Computed properties of Mg2Cu3O5 (R3m)

Mg2Cu3O5 was built from Mg2Zn3O5 (R3m; itself made from ZnO by substitution) by replacing Zn by Cu.

VASP relaxed the cell in PBE, with PBE PAW potentials (O, Mg, Cu), a 520 eV cutoff, Gaussian smearing of 0.1 eV. A copy was also relaxed with the machine-learned potential MACE-MPA-0.

Computing times, on virtual CPUs of a shared server
Method | k-points | One run
PBE (VASP) | 10×10×10 | 2.2 min on 4 CPUs
rSCAN (VASP) | 10×10×10 | 6.8 min on 8 CPUs
MACE-MPA-0 | n/a | under 1 s on 1 CPU
One run is the wall time to compute the 10-atom cell from scratch, at fixed geometry with those k-points, plus any analysis of its bands, orbitals and charges, which differs between methods.

The density of states is a broadened average over interpolated bands, and can be 20% or more from the value at the Fermi level itself.

data_Mg2Cu3O5
_symmetry_space_group_name_H-M 'R3m'
_symmetry_Int_Tables_number 160
_cell_length_a 3.236
_cell_length_b 3.236
_cell_length_c 39.232
_cell_angle_alpha 90
_cell_angle_beta 90
_cell_angle_gamma 120
loop_
_atom_site_label
_atom_site_fract_x
_atom_site_fract_y
_atom_site_fract_z
O1 0 0 0.3487
O2 0 0 0.7499
O3 0 0 0.1496
O4 0 0 0.5505
O5 0 0 0.9489
Mg1 0 0 0.4
Mg2 0 0 0.8012
Cu1 0 0 0.0002
Cu2 0 0 0.2006
Cu3 0 0 0.6004

At 0 K, MACE-MPA-0 finds no imaginary vibration in a supercell of 40 atoms.

Method | Formation energy (eV/atom) | Volume per atom (Å³) | Bulk modulus (GPa) | Density of states at E_F (states/eV per atom)
PBE | −1.303 | 11.86 | n/a | 0.74
MACE-MPA-0 | −1.410 | 11.94 | 119 | n/a

It has no band gap in PBE, and the states at the Fermi level are mainly Cu d and O p.